Relaxed structures: Ag2CuSn

A uniaxial stress strained Ag2CuSn along [001]. Positive strain is tensile. Indices refer to the conventional cell of the ordered crystal (P21/m). The atoms and the rest of the lattice relaxed, so that the only stress is the imposed one.

Ag2CuSn (P21/m), -0.5% uniaxial strain along [001], relaxed in PBEsol (VASP):
{"group": "P2_1/m", "cell": {"a": 4.892, "b": 4.585, "c": 5.981, "beta": 90.25}, "sites": [["Ag", "2e", 0.1797, 0.25, 0.5011], ["Ag", "2e", 0.3167, 0.75, 0.2404], ["Cu", "2e", 0.1562, 0.25, 0.9982], ["Sn", "2e", 0.3162, 0.75, 0.7691]]}

Ag2CuSn (P21/m), +0.5% uniaxial strain along [001], relaxed in PBEsol (VASP):
{"group": "P2_1/m", "cell": {"a": 4.872, "b": 4.564, "c": 6.041, "beta": 90.16}, "sites": [["Ag", "2e", 0.181, 0.25, 0.5011], ["Ag", "2e", 0.3162, 0.75, 0.2387], ["Cu", "2e", 0.1568, 0.25, 0.9981], ["Sn", "2e", 0.3148, 0.75, 0.7695]]}

Ag2CuSn (P21/m), +1% uniaxial strain along [001], relaxed in PBEsol (VASP):
{"group": "P2_1/m", "cell": {"a": 4.86, "b": 4.557, "c": 6.071, "beta": 90.12}, "sites": [["Ag", "2e", 0.1819, 0.25, 0.5009], ["Ag", "2e", 0.3159, 0.75, 0.2379], ["Cu", "2e", 0.1575, 0.25, 0.9979], ["Sn", "2e", 0.3138, 0.75, 0.7696]]}

Ag2CuSn (P21/m), +1% uniaxial strain along [001], other dimensions held, relaxed in PBEsol (VASP):
{"group": "P2_1/m", "cell": {"a": 4.882, "b": 4.574, "c": 6.071, "beta": 90.2}, "sites": [["Ag", "2e", 0.1812, 0.25, 0.501], ["Ag", "2e", 0.3159, 0.75, 0.2385], ["Cu", "2e", 0.1565, 0.25, 0.9981], ["Sn", "2e", 0.3146, 0.75, 0.7697]]}
